Relaxed structures: GaAl2N2P

A uniaxial stress strained GaAl2N2P along [100]. Positive strain is tensile. Indices refer to the conventional cell of the ordered crystal (P21). The atoms and the rest of the lattice relaxed, so that the only stress is the imposed one.

GaAl2N2P (P21), +1% uniaxial strain along [100], relaxed in PBE (VASP):
{"group": "P2_1", "cell": {"a": 5.863, "b": 5.463, "c": 5.908, "beta": 119.68}, "sites": [["Al", "2a", 0.1599, 0.0242, 0.1182], ["Al", "2a", 0.223, 0.4489, 0.4972], ["Ga", "2a", 0.4605, 0.5226, 0.1231], ["N", "2a", 0.1595, 0.3767, 0.1481], ["N", "2a", 0.4804, 0.8892, 0.1589], ["P", "2a", 0.173, 0.8784, 0.4982]]}

GaAl2N2P (P21), +2% uniaxial strain along [100], relaxed in PBE (VASP):
{"group": "P2_1", "cell": {"a": 5.863, "b": 5.452, "c": 5.911, "beta": 119.04}, "sites": [["Al", "2a", 0.1597, 0.0237, 0.1183], ["Al", "2a", 0.2233, 0.4482, 0.4974], ["Ga", "2a", 0.4603, 0.5225, 0.123], ["N", "2a", 0.1582, 0.3771, 0.147], ["N", "2a", 0.4814, 0.8895, 0.16], ["P", "2a", 0.1748, 0.8791, 0.5]]}

GaAl2N2P (P21), +3% uniaxial strain along [100], relaxed in PBE (VASP):
{"group": "P2_1", "cell": {"a": 5.864, "b": 5.439, "c": 5.916, "beta": 118.4}, "sites": [["Al", "2a", 0.1596, 0.0231, 0.1184], ["Al", "2a", 0.2235, 0.4474, 0.4975], ["Ga", "2a", 0.4601, 0.5223, 0.123], ["N", "2a", 0.1571, 0.3775, 0.1461], ["N", "2a", 0.4823, 0.8899, 0.1609], ["P", "2a", 0.1765, 0.8798, 0.5017]]}

GaAl2N2P (P21), +3% uniaxial strain along [100], other dimensions held, relaxed in PBE (VASP):
{"group": "P2_1", "cell": {"a": 5.907, "b": 5.474, "c": 5.952, "beta": 118.86}, "sites": [["Al", "2a", 0.1599, 0.0231, 0.1186], ["Al", "2a", 0.223, 0.4485, 0.4974], ["Ga", "2a", 0.4604, 0.522, 0.1233], ["N", "2a", 0.1578, 0.3772, 0.1469], ["N", "2a", 0.4817, 0.8897, 0.1605], ["P", "2a", 0.1752, 0.8795, 0.5005]]}
